Relaxed structures: Hf3ZrS2Se6

One point defect at a time was put into Hf3ZrS2Se6: Se-on-S antisite (site 2 of 2); Se vacancy (site 6 of 6). The perfect cell has 36 atoms. Its lattice was held, and the atoms relaxed.

A neutral Se-on-S antisite (site 2 of 2) in Hf3ZrS2Se6 (P3m1), 36-atom cell, relaxed in r2SCAN+D3(BJ):
{"group": "P31m", "cell": {"a": 6.461, "c": 24.46}, "sites": [["Hf", "3c", 0, 0.6628, 0.9986], ["Hf", "3c", 0, 0.6667, 0.2539], ["Hf", "3c", 0, 0.6667, 0.4977], ["S", "2b", "1/3", "2/3", 0.9423], ["S", "3c", 0, 0.3333, 0.3097], ["Se", "1a", 0, 0, 0.189], ["Se", "1a", 0, 0, 0.4337], ["Se", "1a", 0, 0, 0.6859], ["Se", "1a", 0, 0, 0.9353], ["Se", "2b", "1/3", "2/3", 0.189], ["Se", "2b", "1/3", "2/3", 0.4337], ["Se", "2b", "1/3", "2/3", 0.6859], ["Se", "3c", 0, 0.3309, 0.0631], ["Se", "3c", 0, 0.3333, 0.5617], ["Se", "3c", 0, 0.3339, 0.8159], ["Zr", "3c", 0, 0.6668, 0.7509]]}

A neutral Se-on-S antisite (site 2 of 2) in Hf3ZrS2Se6 (P3m1), 36-atom cell, relaxed in rVV10:
{"group": "P31m", "cell": {"a": 6.53, "c": 24.432}, "sites": [["Hf", "3c", 0, 0.6626, 0.9987], ["Hf", "3c", 0, 0.6667, 0.254], ["Hf", "3c", 0, 0.6667, 0.4975], ["S", "2b", "1/3", "2/3", 0.9418], ["S", "3c", 0, 0.3334, 0.3104], ["Se", "1a", 0, 0, 0.1876], ["Se", "1a", 0, 0, 0.4322], ["Se", "1a", 0, 0, 0.6846], ["Se", "1a", 0, 0, 0.9343], ["Se", "2b", "1/3", "2/3", 0.1876], ["Se", "2b", "1/3", "2/3", 0.4322], ["Se", "2b", "1/3", "2/3", 0.6846], ["Se", "3c", 0, 0.3307, 0.0648], ["Se", "3c", 0, 0.3333, 0.5629], ["Se", "3c", 0, 0.334, 0.8172], ["Zr", "3c", 0, 0.6668, 0.7509]]}

A neutral Se vacancy (site 6 of 6) in Hf3ZrS2Se6 (P3m1), 36-atom cell, relaxed in r2SCAN+D3(BJ):
{"group": "P31m", "cell": {"a": 6.461, "c": 24.46}, "sites": [["Hf", "3c", 0, 0.3333, 0.2535], ["Hf", "3c", 0, 0.3334, 0.9974], ["Hf", "3c", 0, 0.3337, 0.4977], ["S", "1a", 0, 0, 0.3094], ["S", "2b", "1/3", "2/3", 0.3094], ["S", "3c", 0, 0.6671, 0.9412], ["Se", "1a", 0, 0, 0.0621], ["Se", "1a", 0, 0, 0.5615], ["Se", "2b", "1/3", "2/3", 0.0621], ["Se", "2b", "1/3", "2/3", 0.562], ["Se", "2b", "1/3", "2/3", 0.8193], ["Se", "3c", 0, 0.6667, 0.1886], ["Se", "3c", 0, 0.6667, 0.4338], ["Se", "3c", 0, 0.6957, 0.6871], ["Zr", "3c", 0, 0.3824, 0.7485]]}

A neutral Se vacancy (site 6 of 6) in Hf3ZrS2Se6 (P3m1), 36-atom cell, relaxed in rVV10:
{"group": "P31m", "cell": {"a": 6.53, "c": 24.432}, "sites": [["Hf", "3c", 0, 0.3333, 0.2536], ["Hf", "3c", 0, 0.3334, 0.9971], ["Hf", "3c", 0, 0.3339, 0.4973], ["S", "1a", 0, 0, 0.3101], ["S", "2b", "1/3", "2/3", 0.3101], ["S", "3c", 0, 0.6672, 0.9403], ["Se", "1a", 0, 0, 0.0634], ["Se", "1a", 0, 0, 0.5625], ["Se", "2b", "1/3", "2/3", 0.0635], ["Se", "2b", "1/3", "2/3", 0.5632], ["Se", "2b", "1/3", "2/3", 0.8211], ["Se", "3c", 0, 0.6667, 0.1872], ["Se", "3c", 0, 0.6668, 0.4321], ["Se", "3c", 0, 0.6957, 0.6864], ["Zr", "3c", 0, 0.3829, 0.7491]]}
